Ba3Nb2HfO9 (P-3m1)

Ba3Nb2HfO9 was built from Ba3Ta2TiO9 (P-3m1) by replacing Ta by Nb, then replacing Ti by Hf.

Structure relaxed by r2SCAN in the program VASP. Also run on that structure: the hybrid HSE06 (VASP). Relaxed separately: the machine-learned potential SevenNet-0.

Computing times, on virtual CPUs of a shared Intel Xeon server
Method | k-points | One run
r2SCAN (VASP) | 7×7×5 | not given
r2SCAN (GPAW) | 7×7×5 | 7 min on 8 CPUs
MS-B86bl (VASP) | 7×7×5 | not given
SCAN (VASP) | 7×7×5 | not given
HSE06 (VASP) | 6×6×6 | not given
SevenNet-0 | n/a | under 1 s on 1 CPU
PBEsol+DMFT (w2dynamics) | 6×6×6 | not given
One run is the wall time to compute the 15-atom cell from scratch, at fixed geometry with those k-points, plus any analysis of its bands, orbitals and charges, which differs between methods. HSE06 (VASP) takes its exact exchange from every second k-point along each axis. DMFT's k-points and times are for primitive cells, which can have fewer atoms, and one run covers its bands and all the iterations of its loop.

HSE06 tends to make a metal's bands too wide and its moments too large, so a GGA is often nearer to measurement. The density of states is a broadened average over interpolated bands, and can be 20% or more from the value at the Fermi level itself. The k-mesh alone can make changes of about 3% in the density of states, so its trend here is hardly resolved.

The crystal is trigonal (P-3m1). Its primitive cell in POSCAR format:
Ba3Nb2HfO9
1.0
5.8287 0 0
-2.9144 5.0478 0
0 0 7.1335
O Hf Ba Nb
9 1 3 2
Direct
0.5 0 0
0 0.5 0
0.5 0.5 0
0.1681 0.8319 0.6693
0.8319 0.1681 0.3307
0.1681 0.3363 0.6693
0.8319 0.6637 0.3307
0.6637 0.8319 0.6693
0.3363 0.1681 0.3307
0 0 0.5
0 0 0
0.3333 0.6667 0.3344
0.6667 0.3333 0.6656
0.3333 0.6667 0.8375
0.6667 0.3333 0.1625

Method | Formation energy (eV/atom) | Volume per atom (Å³) | Bulk modulus (GPa) | Density of states within 0.4 eV of E_F (states/eV per atom)
r2SCAN | −3.344 | 13.99 | n/a | 0.25
HSE06 | n/a | n/a | n/a | 0.21
SevenNet-0 | −2.986 | 14.51 | 156 | n/a

It has no band gap in r2SCAN, and the states at the Fermi level are mainly Nb d. It has none in HSE06 either. Dynamical mean-field theory (PBEsol+DMFT in w2dynamics; U = 3.1 eV and J = 0.48 eV on Nb d; a static U of 8 eV on O p) describes the paramagnet at 600 K. Such results depend on U and J, and some true Mott insulators stay metals. The paramagnet is a Fermi liquid. It has a mass enhancement of 1.3 and no large unscreened d moment.

At 0 K, SevenNet-0 finds no imaginary vibration in a supercell of 60 atoms.